Monoclinic CdZnMoWO8 from first principles

CdZnMoWO8 was derived from CdZnW2O8 (P2; itself made from ZnWO4 by substitution) by replacing 50% of the W by Mo in an ordered pattern.

Method
VASP relaxed the cell in PBEsol, with PBE PAW potentials (O, Zn, Mo_sv, Cd, W_sv), a 520 eV cutoff, Gaussian smearing of 0.02 eV. That geometry also served for the hybrid PBE0@PBE (GPAW). A copy was also relaxed with the machine-learned potential PET-MAD-S 1.6.

Computing times, on virtual CPUs of a shared server
Method | k-points | One run
PBEsol (VASP) | 5×5×5 | not given
MS2 (GPAW) | 5×5×5 | 7 min on 8 CPUs
PBE0@PBE (GPAW) | 3×3×3 | 4 min on 4 CPUs
PET-MAD-S 1.6 | n/a | under 1 s on 1 CPU
One run is the wall time to compute the 12-atom cell from scratch, at fixed geometry with those k-points, plus any analysis of its bands, orbitals and charges, which differs between methods.

The PBE0@PBE k-mesh misses a band edge, which was reached by a step of 0.16 eV along the PBEsol bands. Spin-orbit coupling is left out of the properties listed below, though the crystal holds W.

Properties
Band gap (eV): PBEsol gives 2.47, PBE0@PBE gives 4.98
Formation energy (eV/atom): PBEsol gives −1.884
Volume per atom (Å³): PBEsol gives 11.71, PET-MAD-S 1.6 gives 11.70

In PBEsol the gap is nearly direct; the valence edge is mainly O p; the conduction edge is mainly Mo d and W d.

Stability
At 0 K, PET-MAD-S 1.6 finds almost no stiffness against one strain.

Structure
The crystal is monoclinic (P2). Its primitive cell in POSCAR format:
CdZnMoWO8
1.0
4.8396 0 -0.0058
0 5.8251 0
-0.0596 0 4.9828
O Zn Cd Mo W
8 1 1 1 1
Direct
0.7823 0.107 0.8083
0.2177 0.107 0.1917
0.1996 0.9062 0.6908
0.8004 0.9062 0.3092
0.7489 0.3648 0.342
0.2511 0.3648 0.658
0.2502 0.6214 0.1292
0.7498 0.6214 0.8708
0.5 0.3092 0
0.5 0.6832 0.5
0 0.1848 0.5
0 0.824 0

Zn has 6 O at 2.05 to 2.28 Å; Cd has 6 O at 2.18 to 2.35 Å; Mo has 6 O at 1.78 to 2.11 Å.